Hexagonal ZrTiO2 from first principles

ZrTiO2 was built from HfTiO2 (P-6; itself made from TiO by substitution) by replacing Hf by Zr.

Method
Quantum ESPRESSO relaxed the cell in PBE, with GBRV 1.5 ultrasoft PBE pseudopotentials, cutoffs of 60 Ry for the orbitals and 480 Ry for the density, and Gaussian smearing of 0.1 eV. A copy was also relaxed with the machine-learned potential SevenNet-l3i5.

Computing times, on virtual CPUs of a shared server
Method | k-points | One run
PBE (Quantum ESPRESSO) | 7×7×5 | 1.9 min on 8 CPUs
SevenNet-l3i5 | n/a | under 1 s on 1 CPU
One run is the wall time to compute the 12-atom cell from scratch, at fixed geometry with those k-points, plus any analysis of its bands, orbitals and charges, which differs between methods.

The density of states is a broadened average over interpolated bands, and can be 20% or more from the value at the Fermi level itself.

Structure
The crystal is hexagonal (P-6). Its primitive cell in extended XYZ format, in Å:
12
Lattice="5.1691 0 0 -2.5846 4.4766 0 0 0 6.1105" pbc="T T T"
O 1.537 2.747 0
O -0.563 4.434 0
O -0.974 1.772 0
O 1.495 2.668 3.055
O -0.473 4.437 3.055
O -1.021 1.848 3.055
Ti 0 2.984 1.511
Ti 0 0 0
Ti 0 2.984 4.599
Zr 2.585 1.492 1.51
Zr 2.585 1.492 4.601
Zr 0 0 3.055

Properties
Property | Method and value
Formation energy (eV/atom) | PBE gives −2.571, SevenNet-l3i5 gives −2.492
Volume per atom (Å³) | PBE gives 11.78, SevenNet-l3i5 gives 11.54
Bulk modulus (GPa) | SevenNet-l3i5 gives 200
Density of states within 0.4 eV of E_F (states/eV per atom) | PBE gives 0.17

It has no band gap in PBE.

Stability
At 0 K, SevenNet-l3i5 finds no imaginary vibration in a supercell of 48 atoms.